Relaxed structures from a DFT study of interstitial As in MgO (Fm-3m)

They can include metastable forms and reference structures, such as a clean host or a free molecule. Learned potentials proposed many of the starting structures, and made any amorphous part.

A periodic cell (AsMg39O39, net moment 1 μB), relaxed in DD-RSH-CAM:
79
Lattice="-6.306 4.204 6.306 -6.306 -6.306 4.204 6.306 4.204 6.306" pbc="T T T"
O -0.03 -0.068 2.002
O -2.099 -2.109 2.076
Mg -2.143 -0.03 2.082
As 0.249 2.347 3.789
O -2.233 -0.124 4.12
Mg -4.166 -4.196 4.168
O -4.222 -2.125 4.171
Mg -2.139 -2.119 4.199
Mg -0.029 -0.199 4.23
Mg -4.223 -0.033 4.184
O -4.238 2.115 4.17
Mg -2.313 2.088 4.197
Mg 2.489 2.132 4.298
O -0.655 1.477 4.937
Mg -6.492 -4.383 5.856
O -4.094 -4.18 6.23
O -6.289 -1.989 6.214
Mg -6.283 0.035 6.241
Mg -4.193 -2.089 6.296
O -2.077 -2.098 6.284
O -4.202 0.034 6.276
Mg -2.045 0.084 6.251
O -6.286 2.093 6.28
Mg -4.231 2.13 6.338
O 2.163 2.119 6.327
Mg -2.126 4.207 6.308
O 0.082 -0.167 6.422
O -2.28 2.196 6.44
Mg 0.082 2.199 6.487
Mg -4.137 0.076 8.35
O -8.401 -2.083 8.399
O -4.065 -1.951 8.394
Mg -2.043 -2.019 8.357
Mg -8.428 0.04 8.38
Mg 0.025 -0.008 8.375
O -6.3 0.124 8.389
O -2.071 0.058 8.371
Mg -6.297 2.116 8.387
O -4.227 2.144 8.442
O 0.025 2.143 8.413
Mg 2.136 2.114 8.411
Mg -2.125 2.153 8.407
O -2.083 4.246 8.421
O 2.086 4.212 8.36
Mg -4.21 4.259 8.413
Mg 0.013 4.259 8.402
Mg -6.281 -1.73 8.484
O -0.013 -0.001 10.347
Mg -2.169 0.02 10.405
O -10.536 -2.063 10.486
Mg -4.169 -2.065 10.471
O -2.08 -2.093 10.475
O -6.295 -2.036 10.517
O -8.38 0.009 10.469
O -4.214 0.03 10.466
Mg -6.298 0.065 10.529
O -6.301 2.08 10.509
Mg -4.178 2.112 10.505
O -2.087 2.114 10.482
Mg 0.018 2.137 10.463
O -4.179 4.217 10.517
Mg -2.051 4.183 10.496
O 0.021 4.224 10.464
O -1.964 6.314 10.508
Mg 0.037 6.308 10.482
O -2.175 -0.024 12.497
Mg 0.009 8.335 12.519
Mg -8.37 0.019 12.56
O -6.285 0.022 12.587
Mg -4.207 0.008 12.554
Mg -6.287 2.077 12.64
O -4.16 2.085 12.596
Mg -2.058 2.1 12.602
Mg -4.197 4.183 12.609
O -2.085 4.221 12.59
Mg -2.037 6.311 12.643
O -6.283 2.072 14.709
Mg -4.204 2.133 14.691
O -4.168 4.217 14.704

A periodic cell (AsMg39O39, charge -1), relaxed in DD-RSH-CAM:
79
Lattice="-6.306 4.204 6.306 -6.306 -6.306 4.204 6.306 4.204 6.306" pbc="T T T"
O -0.011 -0.069 2
O -2.081 -2.115 2.064
Mg -2.132 -0.015 2.072
O -2.3 -0.172 4.047
As 0.2 2.305 3.986
Mg -4.164 -4.187 4.163
O -4.236 -2.13 4.165
Mg -2.13 -2.11 4.184
Mg 0.065 -0.17 4.168
Mg -4.231 -0.026 4.171
O -4.235 2.122 4.171
Mg -2.287 2.141 4.151
Mg 2.434 2.051 4.245
O -0.809 1.301 5.024
Mg -6.384 -4.284 5.962
O -4.087 -4.175 6.195
O -6.287 -1.987 6.179
Mg -6.279 0.036 6.24
Mg -2.009 0.109 6.194
Mg -4.194 -2.086 6.292
O -2.065 -2.083 6.274
O -4.197 0.042 6.268
O -6.289 2.096 6.274
Mg -4.231 2.141 6.33
O 2.199 2.108 6.356
O 0.166 -0.192 6.476
Mg 0.065 2.181 6.469
O -2.305 2.27 6.482
Mg -2.054 -2.027 8.35
Mg -4.142 0.057 8.343
O 2.069 4.22 8.34
O -8.476 -2.004 8.398
O -4.083 -1.977 8.367
Mg 0.029 -0.007 8.398
Mg -8.44 0.054 8.379
O -6.3 0.103 8.378
O -2.065 0.054 8.37
Mg -6.297 2.109 8.379
O -4.234 2.13 8.44
O 0.016 2.143 8.41
Mg 2.139 2.124 8.406
Mg -2.127 2.151 8.413
Mg -4.197 4.252 8.4
O -2.081 4.265 8.432
Mg 0.005 4.265 8.393
Mg -6.371 -1.772 8.453
Mg -4.197 -2.088 10.442
Mg -2.139 0.005 10.428
O -0.011 -0.003 10.394
Mg -8.436 -2.073 10.517
O -2.085 -2.093 10.468
O -10.548 -2.05 10.491
O -8.371 0.029 10.47
O -4.205 0.023 10.455
Mg -6.289 0.064 10.519
O -6.287 2.09 10.502
Mg -4.158 2.094 10.504
O -2.068 2.097 10.477
Mg 0.019 2.134 10.456
O -4.101 4.139 10.514
Mg -2.042 4.172 10.495
O 0.02 4.236 10.459
O -1.991 6.318 10.501
Mg 0.029 6.32 10.484
O -6.315 -1.992 10.553
Mg -4.205 0 12.55
O -2.169 -0.015 12.493
Mg 0.004 8.367 12.549
Mg -8.365 0.034 12.558
O -6.283 0.038 12.594
Mg -6.271 2.087 12.633
O -4.147 2.067 12.593
Mg -2.057 2.095 12.598
Mg -4.174 4.184 12.617
O -2.071 4.22 12.584
Mg -2.047 6.319 12.63
O -6.287 2.07 14.727
Mg -4.214 2.147 14.695
O -4.171 4.235 14.723

A periodic cell (AsMg39O39, charge -2, net moment 1 μB), relaxed in DD-RSH-CAM:
79
Lattice="-6.306 4.204 6.306 -6.306 -6.306 4.204 6.306 4.204 6.306" pbc="T T T"
O -2.04 -2.157 2.138
Mg -2.112 -0.085 2.088
O 0.009 -0.062 2.128
Mg -4.199 -0.225 4.113
Mg -2.074 -2.185 4.199
O -2.027 -0.139 4.19
Mg -0.014 -0.104 4.172
O 0.047 2.021 4.19
Mg 2.112 2.044 4.177
Mg -1.908 2.065 4.183
As -4.207 2.161 4.212
O -4.169 -2.194 4.254
Mg -4.177 -4.275 4.408
Mg -6.219 -0.05 6.204
Mg -2.143 -0.047 6.245
O 2.085 2.027 6.205
Mg -6.332 -4.274 6.303
O -6.253 -2.184 6.305
Mg -4.192 -2.157 6.321
O -2.115 -2.176 6.283
O -0.008 -0.068 6.267
Mg 0.024 2.037 6.324
Mg -2.096 4.114 6.287
O 0.037 4.133 6.29
Mg 2.119 4.064 6.299
O 4.171 4.109 6.294
O -4.187 -4.242 6.361
O -4.189 -0.129 6.38
O -2.004 2.033 6.383
O -6.374 2.062 6.397
Mg -4.206 2.075 6.515
O -4.169 4.203 6.484
O 2.122 4 8.316
Mg -6.236 -2.157 8.39
O -4.195 -2.182 8.411
Mg -2.16 -2.169 8.402
O -8.216 -2.093 8.41
Mg -8.137 -0.059 8.433
Mg -4.194 -0.083 8.411
O -2.177 -0.052 8.403
Mg -0.231 -0.079 8.354
O -6.205 -0.045 8.429
Mg 2.114 1.811 8.388
O -0.027 2.028 8.382
Mg -6.31 2.075 8.414
Mg -2.073 2.056 8.41
O -2.085 4.142 8.404
Mg 0.05 4.118 8.392
Mg -4.199 4.165 8.437
O -4.194 2.044 8.455
O 1.479 -0.069 9.004
O 0.005 4.027 10.424
O -4.203 4.149 10.418
Mg -2.036 4.09 10.445
O -8.392 -0.066 10.496
Mg -6.291 -0.082 10.508
O -4.194 -0.093 10.463
Mg -2.107 -0.083 10.53
O -6.287 2.017 10.487
Mg -4.191 2.031 10.461
O -2.113 2.012 10.459
Mg 0.004 1.963 10.487
O -2.149 6.23 10.468
Mg -0.21 6.281 10.509
O -0.149 -0.077 10.654
Mg -4.25 4.139 12.348
Mg -4.18 -0.047 12.414
O -4.208 2.111 12.433
O -1.87 4.133 12.387
O -6.378 -0.074 12.507
Mg -8.39 -0.073 12.584
O -2.06 -0.064 12.563
Mg -6.296 2.012 12.617
Mg -2.079 2.092 12.599
Mg 0.018 8.368 12.574
Mg -2.114 6.164 12.652
O -3.498 4.201 14.006
O -6.505 2.095 14.677
Mg -4.136 2.426 14.657

A periodic cell (AsMg39O39, charge -3), relaxed in DD-RSH-CAM:
79
Lattice="-6.306 4.204 6.306 -6.306 -6.306 4.204 6.306 4.204 6.306" pbc="T T T"
O -2.011 -2.079 2.115
Mg -2.049 -0.044 2.063
O 0.034 -0.043 2.153
Mg -4.176 -0.19 4.145
O -4.192 -2.197 4.158
Mg -2.095 -2.182 4.168
O -2.023 -0.122 4.189
Mg 0.003 -0.098 4.202
Mg -1.924 2.038 4.182
O 0.04 2.043 4.186
Mg 2.088 2.054 4.168
Mg -4.206 -4.347 4.265
As -4.251 2.19 4.253
O -2.202 -2.172 6.191
Mg -6.227 0.003 6.227
O 2.099 2.098 6.183
Mg -6.307 -4.269 6.29
O -4.203 -4.237 6.327
Mg -4.218 -2.164 6.269
O -6.25 -2.111 6.327
Mg -2.111 -0.071 6.267
O 0.015 -0.076 6.267
Mg 0.047 2.02 6.323
Mg -2.075 4.107 6.311
O 0.025 4.134 6.276
Mg 2.108 4.115 6.281
O 4.168 4.141 6.278
O -4.178 -0.122 6.379
O -1.953 1.999 6.39
O -6.383 2.056 6.402
Mg -4.104 2.077 6.563
O -3.956 4.01 6.716
Mg -8.234 0.022 8.333
Mg 2.152 2.008 8.35
O 2.123 4.058 8.31
O -4.228 -2.156 8.397
Mg -2.249 -2.163 8.374
O -8.236 -2.051 8.354
Mg -6.263 -2.119 8.38
Mg -4.196 -0.062 8.419
Mg -0.103 -0.147 8.365
O -6.24 -0.02 8.421
O -2.141 -0.049 8.402
Mg -2.034 2.044 8.432
O 0.05 1.996 8.387
Mg -6.29 2.103 8.411
Mg 0.043 4.141 8.396
O -4.187 1.985 8.513
O -1.996 4.134 8.469
Mg -4.184 4.161 8.525
Mg -0.26 6.275 10.397
O -8.398 -0.062 10.469
Mg -6.32 -0.071 10.476
O -4.193 -0.086 10.479
Mg -2.08 -0.073 10.512
O -6.283 2.025 10.502
Mg -4.183 2.042 10.495
Mg 0.013 2.027 10.486
O -2.126 2.063 10.474
Mg -2.051 4.113 10.478
O 0 4.052 10.455
O -4.21 4.16 10.481
O -2.214 6.175 10.467
O -0.198 0.149 10.719
Mg -4.172 -0.068 12.441
Mg -8.426 -0.066 12.548
O -6.377 -0.096 12.461
O -4.145 2.148 12.458
Mg -2.009 2.061 12.542
Mg -4.142 4.21 12.457
O -1.94 4.155 12.463
O -2.067 -0.064 12.58
Mg -6.316 2.004 12.592
Mg -2.096 6.252 12.618
O -3.74 4.414 14.261
O -6.749 1.888 14.459
Mg -3.933 2.427 14.463
O -5.127 3.155 15.592
Mg -6.134 1.973 16.602

A periodic cell (AsMg39O39, charge +2, atomic moments summing to 0.8 μB), relaxed in r2SCAN:
79
Lattice="-6.306 4.204 6.306 -6.306 -6.306 4.204 6.306 4.204 6.306" pbc="T T T"
Mg -2.284 -0.208 1.968
O -2.094 -2.159 2.09
O 0.029 -0.177 2.111
Mg -0.774 1.311 2.899
Mg -4.002 -4.206 4.051
O -1.97 0.113 4.102
Mg -2.029 -2.105 4.179
O -4.119 -2.046 4.168
Mg -4.182 0.048 4.177
O -4.232 2.126 4.238
Mg 2.14 2.103 4.249
Mg 0.169 -0.207 4.4
O 0.032 2.113 4.376
Mg -2.284 2.246 4.411
As -5.773 -3.708 5.811
O -3.992 -4.233 6.338
O -2.026 -2.06 6.277
O -6.309 -1.931 6.321
Mg -4.003 -1.931 6.299
O -4.139 0.048 6.274
Mg -2.038 0.049 6.321
O 0.041 -0.014 6.343
Mg -6.274 0.078 6.289
O -6.288 2.101 6.31
O 2.141 2.105 6.312
Mg -6.29 4.156 6.31
O 4.213 4.193 6.298
Mg -4.215 2.121 6.357
O -2.102 2.127 6.361
Mg 0.03 2.119 6.351
Mg -2.064 4.23 6.351
Mg 0.014 -0.012 8.347
O -8.396 -2.089 8.419
Mg -6.284 -2.093 8.448
O -4.18 -2.104 8.361
Mg -2.065 -2.099 8.415
Mg -8.342 -0.015 8.368
O -6.265 -0.009 8.391
Mg -4.172 0.007 8.407
O -2.08 -0.004 8.403
Mg -6.278 2.043 8.42
O -4.173 2.087 8.425
Mg -2.089 2.096 8.418
O 0.023 2.106 8.384
Mg 2.103 2.071 8.377
Mg -4.166 4.154 8.422
O -2.068 4.204 8.42
Mg 0.016 4.231 8.379
O 2.072 4.182 8.395
O -0.012 -0.029 10.349
Mg 0.014 2.269 10.357
O -10.491 -2.063 10.525
O -6.285 -2.087 10.513
Mg -4.212 -2.1 10.474
O -8.335 0.007 10.497
Mg -6.263 -0.007 10.5
O -4.188 -0.015 10.494
Mg -2.13 -0.012 10.501
O -6.262 2.049 10.536
Mg -4.148 2.061 10.513
O -2.046 2.091 10.517
O -4.163 4.192 10.52
Mg -2.08 4.217 10.504
O 0.03 4.245 10.492
O -2.071 6.316 10.508
Mg 0.015 6.317 10.519
Mg -8.294 0.006 12.619
O -6.273 0.001 12.617
Mg -4.235 0.001 12.607
O -2.256 0.005 12.609
Mg -6.267 2.067 12.65
O -4.195 2.112 12.612
Mg -2.131 2.106 12.611
Mg -4.139 4.206 12.629
O -2.068 4.2 12.595
Mg -2.076 6.276 12.58
O -6.289 2.1 14.724
Mg -4.221 2.123 14.709
O -4.168 4.202 14.687

A periodic cell (AsMg39O39, atomic moments summing to 0.7 μB), relaxed in r2SCAN:
79
Lattice="-6.306 4.204 6.306 -6.306 -6.306 4.204 6.306 4.204 6.306" pbc="T T T"
O 0.02 -0.089 2.026
O -2.074 -2.106 2.105
Mg -2.061 0.008 2.102
As 0.24 1.866 3.827
Mg -4.144 -4.246 4.154
O -4.192 -2.129 4.183
Mg -2.123 -2.149 4.201
Mg -4.197 -0.032 4.199
O -2.094 -0.027 4.209
O -4.242 2.091 4.183
Mg -2.307 2.115 4.184
Mg 0.019 -0.34 4.292
Mg 2.475 2.08 4.282
O -0.689 2.785 4.971
Mg -6.449 -4.068 5.884
O -4.1 -4.228 6.23
O -6.323 -2.043 6.201
Mg -6.295 0.006 6.25
Mg -2.028 4.125 6.249
Mg -4.202 -2.149 6.295
O -2.082 -2.117 6.291
O -4.226 -0.044 6.285
Mg -2.128 0.004 6.306
O 0.01 -0.044 6.327
O -6.285 2.08 6.28
Mg -4.237 2.089 6.334
O 2.175 2.106 6.33
O -2.284 2.018 6.439
Mg 0.095 2.047 6.493
O -8.54 -1.969 8.296
O -4.173 -2.115 8.397
Mg -2.056 -2.087 8.382
Mg -6.32 -1.904 8.367
Mg -8.429 0.023 8.376
O -6.299 0.035 8.369
Mg -4.187 -0.001 8.372
O -2.096 -0.029 8.389
Mg 0.011 -0.02 8.374
Mg -6.289 2.069 8.379
O -4.233 2.078 8.433
Mg -2.13 2.096 8.406
O 0.023 2.108 8.422
Mg 2.152 2.109 8.416
Mg -4.185 4.199 8.389
O -2.067 4.189 8.397
Mg 0.029 4.239 8.41
O 2.149 4.194 8.423
Mg -2.148 -0.026 10.423
O 0.013 -0.016 10.353
Mg 0.028 2.145 10.43
O -10.505 -2.116 10.475
Mg -4.189 -2.089 10.512
O -2.076 -2.115 10.484
O -8.38 -0.013 10.465
Mg -6.286 0.003 10.515
O -4.183 0.006 10.466
O -6.306 1.99 10.513
Mg -4.148 2.056 10.49
O -2.055 2.061 10.475
O -4.068 4.088 10.498
Mg -2.038 4.151 10.48
O 0.029 4.202 10.47
O -1.962 6.303 10.497
Mg 0.042 6.296 10.491
O -6.203 -1.942 10.646
Mg -8.357 -0.034 12.546
O -2.169 0.015 12.517
O -6.285 0.019 12.627
Mg -4.218 -0.011 12.564
Mg -6.295 2.051 12.648
O -4.221 2.092 12.574
Mg -2.129 2.131 12.579
Mg -4.167 4.188 12.581
O -2.077 4.232 12.571
Mg -2.033 6.309 12.643
Mg 0.029 8.367 12.571
O -6.286 2.093 14.703
Mg -4.222 2.135 14.686
O -4.215 4.237 14.678

A periodic cell (AsMg39O39, charge -2, atomic moments summing to 0.9 μB), relaxed in r2SCAN:
79
Lattice="-6.306 4.204 6.306 -6.306 -6.306 4.204 6.306 4.204 6.306" pbc="T T T"
O 0.038 -0.082 2.049
O -2.026 -2.117 2.131
Mg -2.076 0.028 2.128
O -4.156 -2.168 4.225
Mg -2.045 -2.153 4.24
O -2.101 -0.178 4.249
Mg 0.015 -0.185 4.218
Mg -2.426 2.136 4.241
As -0.07 2.104 4.21
Mg 2.306 2.114 4.219
Mg -4.112 -4.171 4.252
Mg -4.137 -0.228 4.28
O -4.197 2.796 4.892
Mg -6.282 -4.216 6.122
O -6.235 -2.006 6.239
O -4.049 -4.149 6.314
O -2.032 -2.103 6.336
Mg -6.249 0.025 6.291
O -4.143 0.003 6.345
Mg -2.014 0.022 6.314
O 2.257 2.072 6.327
Mg 2.156 4.147 6.253
Mg -6.178 4.164 6.293
Mg -2.083 4.207 6.322
Mg -4.152 -2.125 6.381
O 0.073 -0.075 6.399
O -6.26 2.066 6.367
O -2.105 2.104 6.497
Mg 0.028 2.136 6.513
Mg -4.142 2.087 6.573
O 2.171 4.04 8.223
Mg -1.991 -2.093 8.416
O -4.058 -2.026 8.424
O -8.416 -1.918 8.395
Mg -6.287 -1.902 8.425
Mg -4.112 0.002 8.424
O -2.031 0.025 8.427
Mg 0.046 0.016 8.429
Mg -8.354 0.065 8.401
O -6.235 0.059 8.415
Mg -6.27 2.104 8.428
Mg 2.198 2.091 8.386
Mg 0.125 4.265 8.447
O -4.159 2.106 8.511
Mg -2.04 2.145 8.481
O 0.065 2.11 8.474
O -2.002 4.229 8.464
Mg -4.155 4.283 8.494
O 2.146 5.655 9.869
O -4.156 0.011 10.436
O -2.005 -2.107 10.483
O -8.33 0.032 10.511
Mg -6.265 0.014 10.522
Mg -2.035 -0.023 10.457
O 0.067 0.019 10.468
O -6.231 2.058 10.536
Mg -4.112 2.116 10.525
O -2.032 2.101 10.513
Mg 0.046 2.111 10.515
O -4.057 4.148 10.525
Mg -1.991 4.215 10.531
O 0.057 4.173 10.529
O -1.971 6.316 10.525
Mg 0.28 6.316 10.523
O -6.268 -2.005 10.59
O -10.442 -1.91 10.734
Mg -4.135 0.026 12.377
O -2.098 0.023 12.433
Mg -8.304 0.004 12.632
O -6.253 0.052 12.586
O -4.141 2.119 12.601
Mg -2.013 2.096 12.627
O -2.031 4.222 12.612
Mg -4.15 4.251 12.563
Mg -1.997 6.325 12.625
Mg -6.249 2.095 12.659
O -6.255 2.161 14.723
Mg -4.145 2.358 14.654
O -4.157 4.29 14.717
